Relaxed structures: Ga3PAsSb

One point defect at a time was put into Ga3PAsSb: P vacancy (site 1 of 2); Cu interstitial. The perfect cell has 24 atoms. Its lattice was held, and the atoms relaxed.

Ga3PAsSb (P1), relaxed in r2SCAN (our DFT code):
24
Lattice="0.0006 -4.054 6.6833 -0.0006 -4.054 -6.6833 10.5414 2.027 0.0009" pbc="T T T"
P 8.244 -2.027 -5.882
Ga 8.247 -2.028 -3.434
Ga 4.702 -4.055 -3.203
Ga 1.069 -2.029 -3.195
As 2.312 -4.056 -2.486
P 9.296 -4.055 -2.534
As 5.934 -2.028 -2.481
P 9.296 -0.002 -2.534
Ga 2.345 -4.052 -0.063
Ga 9.205 -4.054 -0.106
Ga 2.345 0.002 -0.063
Ga 9.205 0 -0.106
Ga 6.061 -6.078 -0.025
Ga 6.061 -2.024 -0.025
P 8.244 -2.027 0.802
Sb 1.075 -6.079 0.865
Sb 4.757 -4.051 0.869
Sb 1.075 -2.025 0.865
Sb 4.757 0.003 0.869
Ga 8.247 -2.028 3.249
Ga 4.702 -4.055 3.48
Ga 1.07 -2.029 3.488
As 2.312 -4.056 4.197
As 5.935 -2.028 4.202

Ga3PAsSb (P1), relaxed in PBEsol (our DFT code):
24
Lattice="0.0009 -4.0434 6.6589 -0.0009 -4.0434 -6.6589 10.5176 2.0217 0.0015" pbc="T T T"
P 8.235 -2.022 -5.861
Ga 8.232 -2.022 -3.426
Ga 4.687 -4.044 -3.181
Ga 1.056 -2.024 -3.173
As 2.303 -4.045 -2.482
P 9.266 -4.044 -2.529
As 5.925 -2.022 -2.476
P 9.266 -0.001 -2.529
Ga 2.345 -4.043 -0.063
Ga 9.181 -4.044 -0.114
Ga 2.345 0 -0.063
Ga 9.181 0 -0.114
Ga 6.059 -6.062 -0.026
Ga 6.059 -2.019 -0.026
P 8.236 -2.022 0.798
Sb 1.066 -6.065 0.867
Sb 4.747 -4.04 0.87
Sb 1.066 -2.022 0.867
Sb 4.747 0.003 0.87
Ga 8.233 -2.022 3.233
Ga 4.688 -4.044 3.478
Ga 1.057 -2.024 3.486
As 2.304 -4.045 4.177
As 5.926 -2.022 4.183

Ga3PAsSb (P1), relaxed in SOGGA (VASP):
24
Lattice="0.0014 -4.0296 6.6335 -0.0014 -4.0296 -6.6335 10.4811 2.0148 0.0022" pbc="T T T"
P 8.211 -2.014 -5.837
Ga 8.205 -2.015 -3.415
Ga 4.672 -4.031 -3.165
Ga 1.048 -2.018 -3.156
As 2.294 -4.033 -2.475
P 9.231 -4.03 -2.52
As 5.907 -2.016 -2.467
P 9.231 0 -2.52
Ga 2.336 -4.03 -0.064
Ga 9.145 -4.029 -0.117
Ga 2.336 0 -0.064
Ga 9.145 0.001 -0.117
Ga 6.044 -6.04 -0.025
Ga 6.044 -2.01 -0.025
P 8.212 -2.014 0.796
Sb 1.059 -6.045 0.865
Sb 4.732 -4.025 0.868
Sb 1.059 -2.015 0.865
Sb 4.732 0.005 0.868
Ga 8.207 -2.015 3.219
Ga 4.673 -4.031 3.469
Ga 1.05 -2.018 3.477
As 2.295 -4.033 4.158
As 5.908 -2.016 4.167

Ga3PAsSb (P1), relaxed in HSE06 (our DFT code):
24
Lattice="0.001 -4.065 6.6905 -0.001 -4.065 -6.6905 10.5595 2.0325 0.0016" pbc="T T T"
P 8.259 -2.032 -5.888
Ga 8.262 -2.034 -3.436
Ga 4.711 -4.069 -3.206
Ga 1.072 -2.035 -3.198
As 2.315 -4.067 -2.491
P 9.311 -4.067 -2.538
As 5.943 -2.036 -2.486
P 9.311 -0.002 -2.538
Ga 2.347 -4.061 -0.06
Ga 9.222 -4.064 -0.104
Ga 2.347 0.004 -0.06
Ga 9.222 0 -0.104
Ga 6.067 -6.094 -0.021
Ga 6.067 -2.029 -0.021
P 8.26 -2.032 0.803
Sb 1.079 -6.094 0.865
Sb 4.766 -4.061 0.869
Sb 1.079 -2.029 0.865
Sb 4.766 0.004 0.869
Ga 8.263 -2.034 3.254
Ga 4.712 -4.069 3.484
Ga 1.073 -2.035 3.493
As 2.316 -4.067 4.199
As 5.944 -2.036 4.205

A neutral P vacancy (site 1 of 2) in Ga3PAsSb (P1), 24-atom cell, relaxed in r2SCAN (our DFT code):
23
Lattice="0.0006 -4.054 6.6833 -0.0006 -4.054 -6.6833 10.5414 2.027 0.0009" pbc="T T T"
Ga 8.057 -1.628 -3.676
Ga 4.634 -4.122 -3.191
Ga 1.11 -2.137 -3.11
Ga 0.51 -6.279 -2.787
P 9.322 0.013 -2.554
As 5.878 -2.024 -2.525
As 2.208 -4.218 -2.415
Ga 9.475 -4.039 -0.373
Ga 6.068 -6.028 -0.101
Ga 6.166 -2.035 -0.075
Ga 9.252 -0.021 -0.131
Ga 2.33 -3.987 -0.003
Ga 2.396 -0.096 0.023
P 8.298 -5.992 0.641
P 8.375 -2.117 0.644
Sb 4.758 -4.006 0.878
Sb 4.838 -0.011 0.87
Sb 1.195 -6.111 0.963
Sb 1.004 -2.029 1.131
Ga 8.465 -1.933 3.141
Ga 4.633 -3.999 3.51
As 6.018 -2.019 4.138
As 2.219 -4.101 4.29

A neutral P vacancy (site 1 of 2) in Ga3PAsSb (P1), 24-atom cell, relaxed in PBEsol (our DFT code):
23
Lattice="0.0009 -4.0434 6.6589 -0.0009 -4.0434 -6.6589 10.5176 2.0217 0.0015" pbc="T T T"
Ga 8.046 -1.632 -3.66
Ga 4.613 -4.117 -3.168
Ga 1.106 -2.147 -3.093
Ga 0.442 -6.288 -2.758
As 5.859 -2.019 -2.515
P 9.302 0.022 -2.545
As 2.182 -4.246 -2.419
Ga 9.445 -4.028 -0.39
Ga 6.064 -6.003 -0.102
Ga 6.169 -2.022 -0.069
Ga 9.239 -0.015 -0.132
Ga 2.319 -3.968 -0.01
Ga 2.394 -0.101 0.012
P 8.292 -5.971 0.634
P 8.376 -2.11 0.653
Sb 4.745 -3.986 0.875
Sb 4.828 -0.003 0.871
Sb 1.187 -6.098 0.956
Sb 1.003 -2.018 1.154
Ga 8.478 -1.908 3.132
Ga 4.624 -3.98 3.504
As 6.029 -2.01 4.112
As 2.201 -4.087 4.256

A neutral P vacancy (site 1 of 2) in Ga3PAsSb (P1), 24-atom cell, relaxed in SOGGA (VASP):
23
Lattice="0.0014 -4.0296 6.6335 -0.0014 -4.0296 -6.6335 10.4811 2.0148 0.0022" pbc="T T T"
Ga 8.008 -1.615 -3.654
Ga 4.588 -4.105 -3.15
Ga 1.098 -2.15 -3.072
Ga 0.408 -6.284 -2.743
As 5.833 -2.012 -2.505
P 9.266 0.024 -2.533
As 2.161 -4.253 -2.411
Ga 9.419 -4.015 -0.406
Ga 6.053 -5.978 -0.106
Ga 6.161 -2.015 -0.068
Ga 9.204 -0.015 -0.132
Ga 2.308 -3.95 -0.01
Ga 2.391 -0.102 0.014
P 8.273 -5.944 0.629
P 8.36 -2.109 0.652
Sb 4.73 -3.969 0.872
Sb 4.821 0 0.87
Sb 1.183 -6.077 0.958
Sb 0.996 -2.007 1.162
Ga 8.467 -1.894 3.115
Ga 4.603 -3.96 3.497
As 6.022 -1.999 4.088
As 2.183 -4.073 4.238

A neutral P vacancy (site 1 of 2) in Ga3PAsSb (P1), 24-atom cell, relaxed in HSE06 (our DFT code):
23
Lattice="0.001 -4.065 6.6905 -0.001 -4.065 -6.6905 10.5595 2.0325 0.0016" pbc="T T T"
Ga 8.072 -1.649 -3.673
Ga 4.653 -4.121 -3.208
Ga 1.101 -2.111 -3.144
Ga 0.655 -6.22 -2.812
As 5.897 -2.039 -2.518
P 9.332 0.012 -2.547
As 2.234 -4.173 -2.412
Ga 9.478 -4.058 -0.384
Ga 6.07 -6.059 -0.08
Ga 6.163 -2.049 -0.055
Ga 9.265 -0.013 -0.108
Ga 2.332 -3.998 0.019
Ga 2.388 -0.097 0.029
P 8.313 -6.007 0.643
P 8.386 -2.12 0.658
Sb 1.192 -6.126 0.932
Sb 4.776 -4.029 0.875
Sb 4.844 -0.017 0.864
Sb 1.016 -2.033 1.119
Ga 8.372 -2.019 3.142
Ga 4.648 -4.036 3.506
As 5.986 -2.036 4.159
As 2.236 -4.108 4.289

A neutral Cu interstitial in Ga3PAsSb (P1), 24-atom cell, relaxed in r2SCAN (our DFT code):
25
Lattice="0.0006 -4.054 6.6833 -0.0006 -4.054 -6.6833 10.5414 2.027 0.0009" pbc="T T T"
P 8.266 -2.02 -5.829
Ga 8.283 -2.015 -3.392
Ga 4.689 -4.077 -3.09
Ga 1.042 -2.026 -3.131
P 9.278 -4.056 -2.524
As 5.941 -2.022 -2.525
P 9.276 0.005 -2.495
As 2.292 -4.042 -2.435
Ga 9.154 -4.055 -0.128
Ga 6.154 -2.021 -0.121
Ga 9.179 0.003 -0.085
Ga 2.302 -3.979 -0.019
Ga 2.314 -0.058 -0.032
Ga 6.084 -6.071 0.073
Cu 3.562 -6.073 0.232
P 8.268 -2.033 0.833
Sb 1.004 -6.08 0.923
Sb 4.795 -3.928 0.978
Sb 1.029 -2.01 0.974
Sb 4.803 -0.109 0.977
Ga 8.235 -2.034 3.295
Ga 4.69 -4.023 3.597
Ga 1.062 -2.025 3.609
As 2.293 -4.063 4.237
As 5.933 -2.024 4.305

A neutral Cu interstitial in Ga3PAsSb (P1), 24-atom cell, relaxed in PBEsol (our DFT code):
25
Lattice="0.0009 -4.0434 6.6589 -0.0009 -4.0434 -6.6589 10.5176 2.0217 0.0015" pbc="T T T"
P 8.259 -2.018 -5.808
Ga 8.272 -2.012 -3.387
Ga 4.673 -4.075 -3.069
Ga 1.033 -2.025 -3.12
P 9.248 -4.05 -2.523
As 5.929 -2.02 -2.54
P 9.248 0.004 -2.491
As 2.282 -4.033 -2.423
Ga 9.13 -4.049 -0.136
Ga 6.155 -2.007 -0.14
Ga 9.155 -0.002 -0.091
Ga 2.297 -3.958 -0.008
Ga 2.316 -0.059 -0.029
Ga 6.072 -6.046 0.093
Cu 3.559 -6.05 0.226
P 8.26 -2.035 0.831
Sb 0.999 -6.063 0.916
Sb 4.786 -3.897 0.977
Sb 1.018 -1.996 0.984
Sb 4.795 -0.113 0.976
Ga 8.212 -2.034 3.277
Ga 4.676 -4.01 3.591
Ga 1.055 -2.023 3.615
As 2.285 -4.059 4.217
As 5.922 -2.021 4.301

A neutral Cu interstitial in Ga3PAsSb (P1), 24-atom cell, relaxed in SOGGA (VASP):
25
Lattice="0.0014 -4.0296 6.6335 -0.0014 -4.0296 -6.6335 10.4811 2.0148 0.0022" pbc="T T T"
P 8.239 -2.01 -5.783
Ga 8.245 -2.007 -3.376
Ga 4.652 -4.067 -3.053
Ga 1.022 -2.022 -3.109
P 9.209 -4.038 -2.512
As 5.909 -2.018 -2.536
P 9.211 0.003 -2.482
As 2.271 -4.022 -2.41
Ga 9.102 -4.035 -0.138
Ga 6.141 -2.002 -0.141
Ga 9.118 -0.002 -0.094
Ga 2.289 -3.93 -0.001
Ga 2.312 -0.065 -0.023
Ga 6.058 -6.018 0.106
Cu 3.556 -6.025 0.166
P 8.238 -2.029 0.829
Sb 1.003 -6.038 0.907
Sb 4.766 -3.876 0.978
Sb 1.003 -1.983 0.994
Sb 4.783 -0.112 0.972
Ga 8.18 -2.028 3.262
Ga 4.658 -3.997 3.586
Ga 1.045 -2.021 3.618
As 2.275 -4.05 4.203
As 5.901 -2.016 4.293

A neutral Cu interstitial in Ga3PAsSb (P1), 24-atom cell, relaxed in HSE06 (our DFT code):
25
Lattice="0.001 -4.065 6.6905 -0.001 -4.065 -6.6905 10.5595 2.0325 0.0016" pbc="T T T"
P 8.297 -2.021 -5.82
Ga 8.284 -2.023 -3.377
Ga 4.693 -4.088 -3.09
Ga 1.048 -2.035 -3.141
P 9.292 -4.065 -2.501
As 5.944 -2.032 -2.493
P 9.293 0.006 -2.488
As 2.304 -4.054 -2.415
Cu 3.584 -6.087 -0.106
Ga 9.195 -4.053 -0.099
Ga 6.136 -2.024 -0.068
Ga 9.189 0.003 -0.076
Ga 2.3 -3.972 0.008
Ga 2.313 -0.083 -0.007
Ga 6.114 -6.086 0.089
P 8.28 -2.031 0.847
Sb 1.043 -6.099 0.914
Sb 4.787 -3.97 0.969
Sb 1.009 -2.02 1.003
Sb 4.793 -0.075 0.973
Ga 8.246 -2.038 3.307
Ga 4.698 -4.041 3.594
Ga 1.065 -2.029 3.637
As 2.304 -4.075 4.259
As 5.94 -2.031 4.314
